Relaxed structures: MgZnSe2

Films of MgZnSe2 with (110) faces were cut to different thicknesses. Each has the bulk's composition, and bare surfaces. Indices refer to the conventional cell of the ordered crystal (P4/mmm). On the cubic axes of the simpler crystal in which Zn and Mg aren't told apart, (110) is of the type {100}. The in-plane lattice was held at the bulk's, and all atoms relaxed.

The (110) surface of MgZnSe2 (P4/mmm), 8.2 Å film, relaxed in PBE:
12
Lattice="5.4459 0 0 0 5.442 0 0 0 18.4419" pbc="T T F"
Se 2.723 2.721 6.37
Se 0 0 6.515
Mg 2.723 0 6.611
Zn 0 2.721 6.676
Zn 0 0 9.221
Se 2.723 0 9.221
Se 0 2.721 9.221
Mg 2.723 2.721 9.221
Mg 2.723 0 11.831
Zn 0 2.721 11.766
Se 0 0 11.927
Se 2.723 2.721 12.072

The (110) surface of MgZnSe2 (P4/mmm), 10.9 Å film, relaxed in PBE:
16
Lattice="5.4459 0 0 0 5.442 0 0 0 21.1629" pbc="T T F"
Se 0 0 6.313
Se 2.723 2.721 6.313
Mg 2.723 0 6.618
Zn 0 2.721 6.74
Zn 0 0 8.859
Mg 2.723 2.721 9.065
Se 0 2.721 9.234
Se 2.723 0 9.254
Se 0 0 11.929
Se 2.723 2.721 11.909
Mg 2.723 0 12.098
Zn 0 2.721 12.304
Zn 0 0 14.423
Mg 2.723 2.721 14.544
Se 2.723 0 14.85
Se 0 2.721 14.85

The (110) surface of MgZnSe2 (P4/mmm), 13.6 Å film, relaxed in PBE:
20
Lattice="5.4459 0 0 0 5.442 0 0 0 23.8839" pbc="T T F"
Se 2.723 2.721 6.333
Se 0 0 6.464
Mg 2.723 0 6.623
Zn 0 2.721 6.728
Zn 0 0 9.09
Mg 2.723 2.721 9.11
Se 2.723 0 9.238
Se 0 2.721 9.251
Se 0 0 11.942
Mg 2.723 0 11.942
Zn 0 2.721 11.942
Se 2.723 2.721 11.942
Se 2.723 0 14.646
Se 0 2.721 14.633
Zn 0 0 14.793
Mg 2.723 2.721 14.774
Zn 0 2.721 17.156
Mg 2.723 0 17.261
Se 0 0 17.42
Se 2.723 2.721 17.551
